Relaxed structures: Mg2Si

In Mg2Si, one Mg atom in 32 was replaced by Zr or Ir. All runs used one cell of 48 atoms, in which the atoms and the lattice relaxed.

Zr substituting for Mg in Mg2Si (Fm-3m), 1 in 32, spin-polarized, relaxed in r2SCAN (VASP) (doubtful):
{"group": "I-43m", "cell": {"a": 12.667}, "sites": [["Mg", "6b", 0, 0, 0.5], ["Mg", "8c", 0.2488, 0.2488, 0.7512], ["Mg", "12d", 0, 0.25, 0.5], ["Mg", "12e", 0, 0, 0.2523], ["Mg", "24g", 0.0015, 0.2509, 0.2509], ["Si", "8c", 0.1239, 0.1239, 0.8761], ["Si", "24g", 0.1248, 0.3749, 0.6251], ["Zr", "2a", 0, 0, 0]]}

Zr substituting for Mg in Mg2Si (Fm-3m), 1 in 32, spin-polarized, relaxed in PBEsol (our DFT code) (doubtful):
{"group": "I-43m", "cell": {"a": 12.65}, "sites": [["Mg", "6b", 0, 0, 0.5], ["Mg", "8c", 0.248, 0.248, 0.752], ["Mg", "12d", 0, 0.25, 0.5], ["Mg", "12e", 0, 0, 0.2533], ["Mg", "24g", 0.0026, 0.2508, 0.2508], ["Si", "8c", 0.122, 0.122, 0.878], ["Si", "24g", 0.1245, 0.3745, 0.6255], ["Zr", "2a", 0, 0, 0]]}

Ir substituting for Mg in Mg2Si (Fm-3m), 1 in 32, spin-polarized, relaxed in r2SCAN (our DFT code):
{"group": "I-43m", "cell": {"a": 12.608}, "sites": [["Ir", "2a", 0, 0, 0], ["Mg", "6b", 0, 0, 0.5], ["Mg", "8c", 0.2477, 0.2477, 0.7523], ["Mg", "12d", 0, 0.25, 0.5], ["Mg", "12e", 0, 0, 0.2447], ["Mg", "24g", 0.0002, 0.2488, 0.2488], ["Si", "8c", 0.1167, 0.1167, 0.8833], ["Si", "24g", 0.1253, 0.1253, 0.3745]]}

Ir substituting for Mg in Mg2Si (Fm-3m), 1 in 32, spin-polarized, relaxed in PBEsol (our DFT code) (doubtful):
{"group": "I-43m", "cell": {"a": 12.58}, "sites": [["Ir", "2a", 0, 0, 0], ["Mg", "6b", 0, 0, 0.5], ["Mg", "8c", 0.2469, 0.2469, 0.7531], ["Mg", "12d", 0, 0.25, 0.5], ["Mg", "12e", 0, 0, 0.2461], ["Mg", "24g", 0.0003, 0.2484, 0.2484], ["Si", "8c", 0.1154, 0.1154, 0.8846], ["Si", "24g", 0.1254, 0.3745, 0.6255]]}

Ir substituting for Mg in Mg2Si (Fm-3m), 1 in 32, spin-polarized, relaxed in HSE06 (VASP) (doubtful):
{"group": "I-43m", "cell": {"a": 12.591}, "sites": [["Ir", "2a", 0, 0, 0], ["Mg", "6b", 0, 0, 0.5], ["Mg", "8c", 0.2474, 0.2474, 0.7526], ["Mg", "12d", 0, 0.25, 0.5], ["Mg", "12e", 0, 0, 0.2455], ["Mg", "24g", 0.0003, 0.2484, 0.2484], ["Si", "8c", 0.1156, 0.1156, 0.8844], ["Si", "24g", 0.1254, 0.1254, 0.3745]]}
